Orthorhombic K5CoO4 from first principles

The starting structure is that of Na5MnO4 (Pmn21), with Mn replaced by Co, and Na replaced by K.

VASP relaxed the atoms and the lattice in PBE+U, with PBE PAW potentials (O, K_sv, Co), a 520 eV cutoff, Gaussian smearing of 0.05 eV, U = 3.32 eV on Co d and 3×3×3 k-points along the computed cell's own vectors. r2SCAN was run once at that geometry, with no U, from the same starting spins. The spins are collinear and spin–orbit coupling is left out, so no moment has an orbital part. An atom's moment is the part within a sphere round it, so the atoms' moments needn't add up to the cell's. In a test, such moments on V to Ni lay typically 0.2 to 0.4 μB from measured ordered moments. In a test, a search of spin orders like the one below ended with antiparallel spins for three in four known antiferromagnets, and with parallel ones for seven in eight ferromagnets.

Computing times, on virtual CPUs of a shared Intel Xeon server
Method | k-points | Work | Runs | Total CPU time
PBE+U (VASP) | 3×3×3 | 1 cell of 20 atoms, relaxed | 14 | 2.4 h
r2SCAN (VASP) | 3×3×3 | 1 cell of 20 atoms, fixed geometry | 1 | 38 min
A total includes any relaxation, mostly from another method's geometry, and further runs for band edges, spin states, other properties or references, whose cells and meshes can differ.

The atoms moved far, or the cell changed much in shape, as it relaxed. So its bonds may not be those of the starting structure. The PBE+U formation energy is against the pure elements, each relaxed by the same method but with no U on Co. It includes the fitted corrections of Wang et al. (2021) that the Materials Project uses: −0.687 eV for each O and −1.638 eV for each Co. In a test on known compounds, such values lay typically 0.05 eV per atom from measured enthalpies, and over 0.18 in one case of ten. It doesn't show whether the crystal is stable against other compounds.

The crystal is orthorhombic (Pmn21). Its 20-atom cell in JSON:
{"lattice_angstrom": [[8.2789, 0.0, 0.0], [0.0, 7.0652, 0.0], [0.0, 0.0, 6.8484]], "species": ["O", "O", "O", "O", "O", "O", "O", "O", "K", "K", "K", "K", "K", "K", "K", "K", "K", "K", "Co", "Co"], "fractional": [[0.5, 0.9073, 0.612], [0.0, 0.0927, 0.112], [0.5, 0.1525, 0.2341], [0.0, 0.8475, 0.7341], [0.6983, 0.277, 0.5941], [0.8017, 0.723, 0.0941], [0.1983, 0.723, 0.0941], [0.3017, 0.277, 0.5941], [0.5, 0.7633, 0.246], [0.0, 0.2367, 0.746], [0.7204, 0.6264, 0.7332], [0.2204, 0.3736, 0.2332], [0.2796, 0.6264, 0.7332], [0.7796, 0.3736, 0.2332], [0.1893, 0.9504, 0.4142], [0.8107, 0.9504, 0.4142], [0.6893, 0.0496, 0.9142], [0.3107, 0.0496, 0.9142], [0.5, 0.1758, 0.5175], [0.0, 0.8242, 0.0175]]}

Spin moments in μB, in the same order of atoms:
PBE+U: 0.16 −0.16 0.18 −0.18 0.22 −0.22 −0.22 0.22 −0.01 0.01 0.00 0.00 0.00 0.00 0.00 0.00 0.00 0.00 2.94 −2.94
r2SCAN: 0.18 −0.18 0.20 −0.20 0.25 −0.25 −0.25 0.25 −0.01 0.01 0.00 0.00 0.00 0.00 0.00 0.00 0.00 0.00 2.88 −2.88

Net spin moment of the 20-atom cell: PBE+U gives 0.00 μB, r2SCAN gives 0.00 μB
Formation energy: PBE+U gives −1.446 eV/atom
Volume: PBE+U gives 20.03 Å³ per atom

In PBE+U the state given has antiparallel spins that cancel, and a gap at the computed k-points. Its spins started with sizes of 4 μB on Co. The crystal was first relaxed from a start with parallel spins, and one other pattern of signs was then tried at that geometry. That lay 2 meV per atom of Co below the first state, so it was relaxed in its turn and is the one given. The first had parallel spins, with a net moment of 8.00 μB for this cell. So small a difference leaves the true order open. The relaxation kept the symmetry of the atoms and their starting spins. Any distortions of under 0.02 Å were then averaged out.